Relaxed structures: Ge3Si3N8

In Ge3Si3N8, one Ge atom in 6 (site 1 of 2) was replaced by Ga or Sb. All runs used one cell of 28 atoms, in which the atoms and the lattice relaxed.

Sb substituting for Ge (site 1 of 2) in Ge3Si3N8 (C2), 1 in 6, spin-polarized, relaxed in PBEsol:
28
Lattice="6.568 0 -0.0064 0 -6.7511 0 0.0248 0 -6.8084" pbc="T T T"
N 1.904 -4.929 -6.534
N 1.483 -1.802 -6.532
Ge 4.914 -3.39 -6.106
N 6.441 -6.563 -5.361
N 3.486 -0.257 -5.284
Si 0.875 -5.129 -5.177
N 6.466 -3.711 -5.221
Si 2.51 -1.668 -5.095
N 3.479 -3.134 -4.876
Ge 4.946 -6.676 -4.227
N 1.838 -5.129 -3.66
N 1.561 -1.404 -3.674
Si 3.296 -4.125 -3.407
Sb 0.012 -2.706 -3.404
N 4.755 -5.129 -3.155
N 5.031 -1.404 -3.141
Ge 1.647 -6.676 -2.588
N 3.114 -3.134 -1.939
Si 4.083 -1.668 -1.72
Si 5.718 -5.129 -1.637
N 0.127 -3.711 -1.594
N 0.152 -6.563 -1.453
N 3.107 -0.257 -1.531
Ge 1.679 -3.39 -0.709
N 4.689 -4.929 -0.281
N 5.11 -1.802 -0.283
Ge 3.284 -6.028 -0.003
Si 0 -0.824 0
